Relaxed structures: Ga2PAs

One point defect at a time was put into Ga2PAs: P vacancy; Ga vacancy (next to 1 As, 1 Ga and 2 P); As vacancy. The perfect cell has 32 atoms. Its lattice was held, and the atoms relaxed.

Ga2PAs (P21/m), relaxed in r2SCAN:
{"group": "P2_1/m", "cell": {"a": 6.799, "b": 3.926, "c": 6.885, "beta": 109.17}, "sites": [["As", "2e", 0.1899, 0.25, 0.8206], ["Ga", "2e", 0.1956, 0.75, 0.3101], ["Ga", "2e", 0.3222, 0.75, 0.6882], ["P", "2e", 0.3087, 0.25, 0.1786]]}

A neutral P vacancy in Ga2PAs (P21/m), 32-atom cell, relaxed in r2SCAN:
31
Lattice="4.5349 0 6.505 -6.7985 7.852 -0.0027 -6.7985 -7.852 -0.0027" pbc="T T T"
As -8.467 -4.908 0.731
P -5.157 -6.864 1.188
P -5.157 -2.951 1.188
As -8.504 -0.989 1.213
As -1.705 -0.974 1.216
P -5.063 0.994 1.181
As -8.495 2.945 1.188
P -5.063 4.895 1.181
Ga -6.317 -4.908 2.002
Ga -2.947 -2.962 2.008
Ga -6.16 -0.95 2.038
Ga -9.745 0.999 2.005
Ga -2.81 1.125 1.977
Ga -6.152 2.945 2.027
Ga -2.81 4.764 1.977
Ga -6.16 6.839 2.038
Ga -2.975 -6.945 4.487
Ga -5.86 -4.908 4.497
Ga -2.975 -2.87 4.487
Ga -6.208 -0.971 4.501
Ga 0.591 -0.992 4.504
Ga -2.829 1.03 4.464
Ga -6.204 2.945 4.49
Ga -2.829 4.859 4.464
As -0.652 -2.964 5.372
P 2.808 -1.049 5.393
P -3.991 -0.914 5.391
As -7.45 1.001 5.369
As -0.486 1.046 5.36
P -3.978 2.945 5.359
As -0.486 4.843 5.36

A neutral P vacancy in Ga2PAs (P21/m), 32-atom cell, relaxed in PBEsol:
31
Lattice="4.5241 0 6.4926 -6.7804 7.834 -0.0041 -6.7804 -7.834 -0.0041" pbc="T T T"
As -8.417 -4.896 0.588
P -5.147 -6.845 1.181
P -5.147 -2.948 1.181
As -8.478 -0.976 1.22
As -1.698 -0.983 1.224
P -5.038 0.996 1.165
As -8.465 2.938 1.2
P -5.038 4.879 1.165
Ga -2.786 1.14 1.947
Ga -2.786 4.736 1.947
Ga -6.31 -4.896 1.992
Ga -2.952 -2.964 2.042
Ga -6.13 -0.946 2.034
Ga -9.732 1.005 2.038
Ga -6.121 2.938 2.026
Ga -6.13 6.821 2.034
Ga -2.808 1.034 4.446
Ga -2.808 4.841 4.446
Ga -3.056 -6.83 4.547
Ga -5.757 -4.896 4.491
Ga -3.056 -2.962 4.547
Ga -6.192 -0.955 4.494
Ga 0.588 -1.003 4.498
Ga -6.189 2.938 4.487
As -7.46 1.004 5.347
As -0.462 1.06 5.332
As -0.462 4.816 5.332
As -0.679 -2.962 5.351
P 2.802 -1.053 5.387
P -3.978 -0.905 5.383
P -3.966 2.938 5.354

A neutral Ga vacancy (next to 1 As, 1 Ga and 2 P) in Ga2PAs (P21/m), 32-atom cell, relaxed in r2SCAN:
31
Lattice="4.5349 0 6.505 -6.7985 7.852 -0.0027 -6.7985 -7.852 -0.0027" pbc="T T T"
P -5.117 0.99 1.137
P -5.117 4.899 1.137
P -5.2 -6.777 1.211
As -8.333 -4.908 1.185
P -5.2 -3.038 1.211
As -8.499 -0.978 1.154
As -1.701 -0.985 1.157
As -8.543 2.945 1.156
Ga -2.986 -2.924 1.982
Ga -6.14 -1.017 1.96
Ga -9.784 0.961 1.979
Ga -2.878 1.04 1.951
Ga -6.212 2.945 1.999
Ga -2.878 4.849 1.951
Ga -6.14 6.906 1.96
Ga -2.842 -2.905 4.435
Ga 0.674 -1.043 4.421
Ga -6.124 -0.92 4.418
Ga -9.64 0.942 4.432
Ga -2.934 1.004 4.418
Ga -2.934 4.885 4.418
Ga -6.204 2.945 4.474
Ga 0.688 2.945 5.046
As -7.385 -2.877 5.302
P -3.937 -0.972 5.339
P 2.861 -0.991 5.342
As -0.586 0.914 5.305
P -3.98 2.945 5.338
P -3.83 -4.908 5.356
As -0.564 -2.937 5.404
As -7.362 0.974 5.401

A neutral Ga vacancy (next to 1 As, 1 Ga and 2 P) in Ga2PAs (P21/m), 32-atom cell, relaxed in PBEsol:
31
Lattice="4.5241 0 6.4926 -6.7804 7.834 -0.0041 -6.7804 -7.834 -0.0041" pbc="T T T"
P -5.097 0.988 1.133
P -5.097 4.888 1.133
P -5.228 -6.721 1.207
As -8.243 -4.896 1.197
P -5.228 -3.071 1.207
As -8.481 -0.97 1.164
As -1.7 -0.988 1.168
As -8.528 2.938 1.164
Ga -2.859 1.053 1.94
Ga -2.859 4.823 1.94
Ga -3.009 -2.919 1.969
Ga -6.116 -1.018 1.95
Ga -9.789 0.961 1.965
Ga -6.192 2.938 1.991
Ga -6.116 6.894 1.95
Ga -2.839 -2.895 4.416
Ga 0.686 -1.045 4.408
Ga -6.095 -0.914 4.404
Ga -9.619 0.936 4.412
Ga -2.93 1.005 4.404
Ga -2.93 4.871 4.404
Ga -6.184 2.938 4.459
Ga 0.697 2.938 5.069
As -7.364 -2.863 5.282
P -3.919 -0.968 5.333
P 2.862 -0.991 5.337
As -0.584 0.905 5.286
P -3.97 2.938 5.331
P -3.796 -4.896 5.351
As -0.566 -2.931 5.385
As -7.346 0.972 5.38

A neutral As vacancy in Ga2PAs (P21/m), 32-atom cell, relaxed in r2SCAN:
31
Lattice="4.5349 0 6.505 -6.7985 7.852 -0.0027 -6.7985 -7.852 -0.0027" pbc="T T T"
P -5.08 -2.974 1.12
As -1.716 -1.075 1.14
As -8.514 -0.888 1.137
P -11.878 1.011 1.117
P -5.12 0.966 1.117
P -5.12 4.923 1.117
As -8.52 -4.908 1.161
Ga -6.188 -4.908 1.976
Ga -2.846 -3.19 1.972
Ga -6.173 -1.001 1.992
Ga -9.645 1.227 1.969
Ga -6.173 6.89 1.992
Ga -2.908 0.945 2.054
Ga -5.951 2.945 2.125
Ga -2.908 4.944 2.054
Ga -6.182 -4.908 4.443
Ga -2.887 -6.834 4.476
Ga -2.887 -2.981 4.476
Ga -6.173 -0.997 4.45
Ga 0.626 -0.966 4.453
Ga -2.983 1.082 4.535
Ga -2.983 4.807 4.535
Ga -6.074 2.945 4.588
P -3.985 -4.908 5.341
As -0.562 -2.947 5.305
P -3.961 -0.98 5.304
P 2.838 -0.983 5.307
As -7.36 0.984 5.302
As -0.604 0.989 5.297
As -0.604 4.9 5.297
P -3.982 2.945 5.675

A neutral As vacancy in Ga2PAs (P21/m), 32-atom cell, relaxed in PBEsol:
31
Lattice="4.5241 0 6.4926 -6.7804 7.834 -0.0041 -6.7804 -7.834 -0.0041" pbc="T T T"
P -5.044 -2.973 1.112
As -1.712 -1.069 1.143
As -8.492 -0.89 1.139
P -11.825 1.015 1.107
P -5.118 0.963 1.116
P -5.118 4.912 1.116
As -8.494 -4.896 1.157
Ga -2.791 -3.243 1.922
Ga -9.571 1.285 1.918
Ga -6.162 -4.896 1.963
Ga -6.148 -1.014 1.984
Ga -6.148 6.889 1.984
Ga -2.916 0.953 2.062
Ga -5.957 2.938 2.125
Ga -2.916 4.923 2.062
Ga -2.879 -6.812 4.438
Ga -6.17 -4.896 4.426
Ga -2.879 -2.98 4.438
Ga -6.156 -0.999 4.438
Ga 0.624 -0.96 4.442
Ga -2.997 1.094 4.55
Ga -6.041 2.938 4.59
Ga -2.997 4.781 4.55
P -3.978 -4.896 5.319
As -0.56 -2.941 5.284
P -3.949 -0.986 5.291
P 2.832 -0.973 5.295
As -7.341 0.983 5.28
As -0.613 0.988 5.283
As -0.613 4.887 5.283
P -3.988 2.938 5.768
